Relaxed structures: NbMo11Al4

In NbMo11Al4, one Al atom in 8 (next to 11 Mo and 1 Nb) was replaced by Ga or Cd. All runs used one cell of 32 atoms, in which the atoms and the lattice relaxed.

NbMo11Al4 (Amm2), relaxed in r2SCAN:
{"group": "Amm2", "cell": {"a": 4.967, "b": 9.925, "c": 9.928}, "sites": [["Al", "2b", 0.5, 0, 0], ["Al", "2b", 0.5, 0, 0.5018], ["Al", "4d", 0, 0.2487, 0.7491], ["Mo", "2a", 0, 0, 0.1234], ["Mo", "2a", 0, 0, 0.6267], ["Mo", "2a", 0, 0, 0.8755], ["Mo", "4e", 0.5, 0.125, 0.7507], ["Mo", "4e", 0.5, 0.1253, 0.2494], ["Mo", "8f", 0.2501, 0.2492, 0.9999], ["Nb", "2a", 0, 0, 0.3747]]}

NbMo11Al4 (Amm2), relaxed in PBEsol:
{"group": "Amm2", "cell": {"a": 4.939, "b": 9.876, "c": 9.873}, "sites": [["Al", "2b", 0.5, 0, 0], ["Al", "2b", 0.5, 0, 0.5017], ["Al", "4d", 0, 0.2487, 0.7491], ["Mo", "2a", 0, 0, 0.1236], ["Mo", "2a", 0, 0, 0.6265], ["Mo", "2a", 0, 0, 0.8754], ["Mo", "4e", 0.5, 0.125, 0.7507], ["Mo", "4e", 0.5, 0.1252, 0.2494], ["Mo", "8f", 0.2501, 0.2492, 0.9999], ["Nb", "2a", 0, 0, 0.3747]]}

NbMo11Al4 (Amm2), relaxed in r2SCAN+rVV10:
{"group": "Amm2", "cell": {"a": 4.956, "b": 9.904, "c": 9.905}, "sites": [["Al", "2b", 0.5, 0, 0.5017], ["Al", "2b", 0.5, 0, 0], ["Al", "4d", 0, 0.2487, 0.7491], ["Mo", "2a", 0, 0, 0.1234], ["Mo", "2a", 0, 0, 0.6266], ["Mo", "2a", 0, 0, 0.8755], ["Mo", "4e", 0.5, 0.125, 0.7507], ["Mo", "4e", 0.5, 0.1253, 0.2494], ["Mo", "8f", 0.2501, 0.2492, 0.9999], ["Nb", "2a", 0, 0, 0.3747]]}

NbMo11Al4 (Amm2), relaxed in HSE06:
{"group": "Amm2", "cell": {"a": 4.942, "b": 9.868, "c": 9.876}, "sites": [["Al", "2b", 0.5, 0, 0], ["Al", "2b", 0.5, 0, 0.5017], ["Al", "4d", 0, 0.2488, 0.7491], ["Mo", "2a", 0, 0, 0.1232], ["Mo", "2a", 0, 0, 0.6268], ["Mo", "2a", 0, 0, 0.8756], ["Mo", "4e", 0.5, 0.125, 0.7508], ["Mo", "4e", 0.5, 0.1253, 0.2494], ["Mo", "8f", 0.25, 0.2492, 0.9999], ["Nb", "2a", 0, 0, 0.3748]]}

NbMo11Al4 (Amm2), relaxed in HSEsol:
{"group": "Amm2", "cell": {"a": 4.911, "b": 9.824, "c": 9.817}, "sites": [["Al", "2b", 0.5, 0, 0], ["Al", "2b", 0.5, 0, 0.5017], ["Al", "4d", 0, 0.2487, 0.7491], ["Mo", "2a", 0, 0, 0.1234], ["Mo", "2a", 0, 0, 0.6267], ["Mo", "2a", 0, 0, 0.8755], ["Mo", "4e", 0.5, 0.1249, 0.7508], ["Mo", "4e", 0.5, 0.1252, 0.2493], ["Mo", "8f", 0.2501, 0.2492, 0.9999], ["Nb", "2a", 0, 0, 0.3747]]}

Ga substituting for Al (next to 11 Mo and 1 Nb) in NbMo11Al4 (Amm2), 1 in 8, relaxed in r2SCAN:
32
Lattice="-4.9651 -4.9627 -4.9618 4.9651 -4.9618 4.9609 -4.9651 4.9627 4.9618" pbc="T T T"
Nb -4.965 -4.959 -1.244
Mo -1.243 -7.451 -0.001
Al -2.483 -4.962 0.017
Mo -6.209 -2.473 0
Mo -3.722 -2.473 0
Mo -1.241 -2.473 0.002
Al -7.447 0 0
Al -2.483 0 0
Mo -4.965 0.003 1.225
Mo 0 -0.001 1.221
Mo 0 -4.964 1.256
Ga 0 -7.434 2.473
Mo -2.482 -6.201 2.487
Mo 2.482 -6.201 2.487
Mo -2.485 -3.721 2.487
Mo 2.485 -3.721 2.487
Al -4.965 -2.493 2.472
Al 0 -2.495 2.472
Mo -7.446 -1.243 2.474
Mo -2.484 -1.243 2.474
Mo -7.446 1.241 2.474
Mo -2.485 1.241 2.474
Mo 0 -4.963 3.727
Nb -4.965 0.002 3.718
Mo -3.722 -2.489 4.961
Mo -1.241 -2.488 4.957
Mo 1.241 -2.488 4.957
Al -2.482 0.001 4.979
Mo -3.724 2.49 4.963
Mo 0 -0.002 6.218
Al 0 -2.467 7.432
Mo 0 -0.002 8.686

Ga substituting for Al (next to 11 Mo and 1 Nb) in NbMo11Al4 (Amm2), 1 in 8, relaxed in PBEsol:
32
Lattice="-4.9387 -4.9378 -4.9353 4.9387 -4.9371 4.9346 -4.9387 4.9378 4.9353" pbc="T T T"
Nb -4.939 -4.934 -1.238
Mo -1.237 -7.414 0
Al -2.47 -4.937 0.016
Mo -6.175 -2.46 0
Mo -3.702 -2.46 0
Mo -1.235 -2.46 0.002
Al -7.408 0 0
Al -2.47 0 0
Mo 0 -4.939 1.247
Mo -4.939 0.003 1.221
Mo 0 0 1.217
Ga 0 -7.397 2.46
Mo -2.469 -6.17 2.474
Mo 2.469 -6.17 2.474
Mo -2.472 -3.702 2.474
Mo 2.472 -3.702 2.474
Al -4.939 -2.481 2.459
Al 0 -2.482 2.459
Mo -7.406 -1.237 2.461
Mo -2.471 -1.237 2.461
Mo -7.407 1.235 2.46
Mo -2.471 1.235 2.46
Mo 0 -4.938 3.706
Nb -4.939 0.002 3.699
Mo -3.702 -2.476 4.935
Mo -1.235 -2.476 4.931
Mo 1.235 -2.476 4.931
Mo -3.704 2.478 4.937
Al -2.469 0.001 4.951
Mo 0 -0.002 6.183
Al 0 -2.455 7.393
Mo 0 -0.002 8.639

Ga substituting for Al (next to 11 Mo and 1 Nb) in NbMo11Al4 (Amm2), 1 in 8, relaxed in r2SCAN+rVV10:
32
Lattice="-4.9519 -4.9557 -4.9511 4.9519 -4.9548 4.9502 -4.9519 4.9557 4.9511" pbc="T T T"
Nb -4.952 -4.952 -1.242
Mo -1.24 -7.441 0
Al -2.476 -4.955 0.016
Mo -6.192 -2.469 0
Mo -3.712 -2.469 0
Mo -1.238 -2.469 0.002
Al -7.428 0 -0.001
Al -2.476 0 -0.001
Mo -4.952 0.003 1.223
Mo 0 0 1.219
Mo 0 -4.957 1.253
Ga 0 -7.423 2.468
Mo -2.475 -6.192 2.481
Mo 2.475 -6.192 2.481
Mo -2.478 -3.716 2.481
Mo 2.478 -3.716 2.481
Al -4.952 -2.49 2.467
Al 0 -2.491 2.467
Mo -7.426 -1.242 2.469
Mo -2.478 -1.242 2.469
Mo -7.426 1.24 2.468
Mo -2.477 1.24 2.468
Mo 0 -4.956 3.718
Nb -4.952 0.002 3.71
Mo -1.238 -2.484 4.947
Mo 1.238 -2.484 4.947
Mo -3.712 -2.485 4.951
Al -2.476 0.001 4.967
Mo -3.714 2.486 4.953
Mo 0 -0.001 6.204
Al 0 -2.464 7.417
Mo 0 -0.002 8.666

Ga substituting for Al (next to 11 Mo and 1 Nb) in NbMo11Al4 (Amm2), 1 in 8, relaxed in HSE06:
32
Lattice="-4.9389 -4.9389 -4.9366 4.9389 -4.938 4.9357 -4.9389 4.9389 4.9366" pbc="T T T"
Nb -4.939 -4.937 -1.237
Mo -1.237 -7.416 -0.002
Al -2.47 -4.938 0.016
Mo -6.176 -2.461 0.001
Mo -3.702 -2.461 0.001
Mo -1.234 -2.461 0.001
Al -7.408 0 0
Al -2.47 0 0
Mo -4.939 0.002 1.218
Mo 0 -0.001 1.214
Mo 0 -4.939 1.25
Ga 0 -7.399 2.46
Mo -2.47 -6.17 2.475
Mo 2.47 -6.17 2.475
Mo -2.472 -3.703 2.475
Mo 2.472 -3.703 2.475
Al -4.939 -2.481 2.46
Al 0 -2.482 2.459
Mo -7.407 -1.238 2.462
Mo -2.471 -1.238 2.462
Mo -7.406 1.235 2.461
Mo -2.472 1.235 2.461
Mo 0 -4.938 3.708
Nb -4.939 0.002 3.699
Mo -3.702 -2.477 4.935
Mo -1.235 -2.476 4.932
Mo 1.235 -2.476 4.932
Mo -3.705 2.478 4.938
Al -2.469 0.001 4.953
Mo 0 -0.002 6.188
Al 0 -2.456 7.395
Mo 0 -0.002 8.642

Ga substituting for Al (next to 11 Mo and 1 Nb) in NbMo11Al4 (Amm2), 1 in 8, relaxed in HSEsol:
32
Lattice="-4.9104 -4.9104 -4.9074 4.9104 -4.9097 4.9067 -4.9104 4.9104 4.9074" pbc="T T T"
Nb -4.91 -4.907 -1.23
Mo -1.23 -7.373 0
Al -2.455 -4.91 0.016
Mo -6.14 -2.447 0
Mo -3.681 -2.447 0
Mo -1.227 -2.447 0.001
Al -7.365 0 0
Al -2.455 0 0
Mo 0 -4.912 1.242
Mo -4.91 0.002 1.212
Mo 0 0 1.208
Ga 0 -7.356 2.446
Al -4.91 -2.467 2.446
Al 0 -2.468 2.445
Mo -7.364 -1.23 2.446
Mo -2.457 -1.23 2.446
Mo -7.364 1.228 2.446
Mo -2.457 1.228 2.446
Mo -2.455 -6.135 2.461
Mo 2.455 -6.135 2.461
Mo -2.457 -3.682 2.461
Mo 2.457 -3.682 2.461
Mo 0 -4.911 3.686
Nb -4.91 0.002 3.677
Mo -3.68 -2.463 4.907
Mo -1.228 -2.462 4.903
Mo 1.228 -2.462 4.903
Al -2.455 0.001 4.923
Mo -3.683 2.464 4.909
Mo 0 -0.002 6.15
Al 0 -2.442 7.351
Mo 0 -0.002 8.591

Cd substituting for Al (next to 11 Mo and 1 Nb) in NbMo11Al4 (Amm2), 1 in 8, relaxed in r2SCAN:
32
Lattice="-4.9819 -4.982 -4.9814 4.9819 -4.9773 4.9767 -4.9819 4.982 4.9814" pbc="T T T"
Mo -1.255 -7.48 -0.042
Al -2.49 -4.979 0.014
Mo -6.236 -2.482 0.043
Mo -3.728 -2.482 0.043
Mo -1.245 -2.482 0.002
Mo -4.982 0.004 1.229
Mo 0 -0.039 1.216
Mo 0 -4.935 1.251
Cd 0 -7.458 2.48
Mo -2.53 -6.214 2.493
Mo -2.494 -3.734 2.493
Mo 2.494 -3.734 2.493
Al -4.982 -2.502 2.485
Al 0 -2.5 2.48
Mo -7.472 -1.247 2.482
Mo -2.492 -1.247 2.482
Mo -7.429 1.237 2.48
Mo -2.535 1.237 2.48
Mo 0 -4.938 3.744
Nb -4.982 0.001 3.733
Nb 0 -0.028 3.738
Mo -3.727 -2.498 4.94
Al -2.49 -4.978 4.974
Al 2.49 -4.978 4.974
Mo -1.245 -2.493 4.974
Mo 1.245 -2.493 4.974
Al -2.491 0.003 4.995
Mo -3.737 2.5 4.983
Mo 0 0.001 6.24
Al 0 -2.475 7.459
Mo -2.451 -1.232 7.475
Mo 0 -0.001 8.715

Cd substituting for Al (next to 11 Mo and 1 Nb) in NbMo11Al4 (Amm2), 1 in 8, relaxed in PBEsol:
32
Lattice="-4.9552 -4.9554 -4.9543 4.9552 -4.951 4.95 -4.9552 4.9554 4.9543" pbc="T T T"
Mo -1.248 -7.441 -0.04
Al -2.477 -4.953 0.013
Mo -6.202 -2.469 0.041
Mo -3.708 -2.469 0.041
Mo -1.239 -2.468 0.001
Mo 0 -4.91 1.243
Mo -4.955 0.003 1.225
Mo 0 -0.038 1.212
Cd 0 -7.419 2.466
Mo -2.516 -6.182 2.48
Mo -2.48 -3.714 2.48
Mo 2.48 -3.714 2.48
Al -4.955 -2.488 2.47
Al 0 -2.486 2.467
Mo -7.432 -1.24 2.468
Mo -2.478 -1.24 2.468
Mo -7.391 1.231 2.467
Mo -2.519 1.231 2.467
Mo 0 -4.913 3.724
Nb -4.955 0 3.713
Nb 0 -0.027 3.718
Al -2.477 -4.951 4.948
Al 2.477 -4.951 4.948
Mo -3.707 -2.485 4.914
Mo -1.238 -2.481 4.948
Mo 1.238 -2.481 4.948
Al -2.478 0.002 4.968
Mo -3.717 2.487 4.956
Mo 0 0.001 6.204
Al 0 -2.462 7.419
Mo -2.439 -1.226 7.434
Mo 0 0 8.668

Cd substituting for Al (next to 11 Mo and 1 Nb) in NbMo11Al4 (Amm2), 1 in 8, relaxed in r2SCAN+rVV10:
32
Lattice="-4.9695 -4.9733 -4.9703 4.9695 -4.9687 4.9657 -4.9695 4.9733 4.9703" pbc="T T T"
Mo -1.252 -7.467 -0.041
Al -2.484 -4.971 0.014
Mo -6.22 -2.478 0.042
Mo -3.719 -2.478 0.042
Mo -1.242 -2.477 0.002
Mo 0 -4.929 1.249
Mo -4.969 0.003 1.227
Mo 0 -0.038 1.214
Cd 0 -7.446 2.474
Mo -2.523 -6.204 2.488
Mo -2.487 -3.727 2.487
Mo 2.487 -3.727 2.487
Al -4.969 -2.497 2.479
Al 0 -2.496 2.475
Mo -7.454 -1.245 2.477
Mo -2.485 -1.245 2.477
Mo -7.412 1.236 2.475
Mo -2.527 1.236 2.475
Mo 0 -4.931 3.735
Nb -4.969 0.001 3.725
Nb 0 -0.027 3.729
Mo -3.718 -2.494 4.93
Al -2.484 -4.969 4.964
Al 2.484 -4.969 4.964
Mo -1.241 -2.489 4.964
Mo 1.241 -2.489 4.964
Al -2.485 0.003 4.984
Mo -3.728 2.496 4.972
Mo 0 0.001 6.226
Al 0 -2.47 7.443
Mo -2.446 -1.23 7.458
Mo 0 0 8.696

Cd substituting for Al (next to 11 Mo and 1 Nb) in NbMo11Al4 (Amm2), 1 in 8, relaxed in HSE06:
32
Lattice="-4.9528 -4.961 -4.9553 4.9528 -4.9559 4.9502 -4.9528 4.961 4.9553" pbc="T T T"
Mo -1.247 -7.448 -0.041
Al -2.476 -4.958 0.012
Mo -6.199 -2.472 0.045
Mo -3.707 -2.472 0.045
Mo -1.237 -2.471 0.003
Mo 0 -4.916 1.246
Mo -4.953 0.003 1.222
Mo 0 -0.038 1.208
Cd 0 -7.427 2.468
Mo -2.517 -6.187 2.479
Mo -2.48 -3.718 2.479
Mo 2.48 -3.718 2.479
Al -4.953 -2.49 2.474
Al 0 -2.489 2.467
Mo -7.429 -1.241 2.468
Mo -2.477 -1.241 2.468
Mo -7.385 1.232 2.466
Mo -2.521 1.232 2.466
Mo 0 -4.916 3.724
Nb -4.953 0.002 3.712
Nb 0 -0.029 3.717
Al -2.476 -4.956 4.947
Al 2.476 -4.956 4.947
Mo -3.705 -2.487 4.914
Mo -1.236 -2.482 4.947
Mo 1.236 -2.482 4.947
Al -2.477 0.003 4.967
Mo -3.716 2.49 4.958
Mo 0 0.001 6.209
Al 0 -2.465 7.42
Mo -2.436 -1.226 7.435
Mo 0 -0.002 8.668

Cd substituting for Al (next to 11 Mo and 1 Nb) in NbMo11Al4 (Amm2), 1 in 8, relaxed in HSEsol:
32
Lattice="-4.9291 -4.9284 -4.9276 4.9291 -4.9233 4.9224 -4.9291 4.9284 4.9276" pbc="T T T"
Mo -1.241 -7.399 -0.038
Al -2.464 -4.925 0.012
Mo -6.168 -2.455 0.041
Mo -3.69 -2.455 0.041
Mo -1.231 -2.454 0.002
Mo 0 -4.886 1.238
Mo -4.929 0.003 1.216
Mo 0 -0.036 1.203
Cd 0 -7.378 2.454
Mo -2.501 -6.147 2.466
Mo -2.468 -3.693 2.465
Mo 2.468 -3.693 2.465
Al -4.929 -2.474 2.459
Al 0 -2.473 2.453
Mo -7.393 -1.234 2.454
Mo -2.465 -1.234 2.454
Mo -7.352 1.224 2.453
Mo -2.506 1.224 2.453
Mo 0 -4.887 3.703
Nb -4.929 0.002 3.692
Nb 0 -0.027 3.697
Al -2.464 -4.923 4.92
Al 2.464 -4.923 4.92
Mo -3.689 -2.471 4.889
Mo -1.23 -2.466 4.92
Mo 1.23 -2.466 4.92
Al -2.465 0.003 4.939
Mo -3.699 2.474 4.93
Mo 0 0.001 6.173
Al 0 -2.448 7.378
Mo -2.428 -1.218 7.393
Mo 0 -0.001 8.621
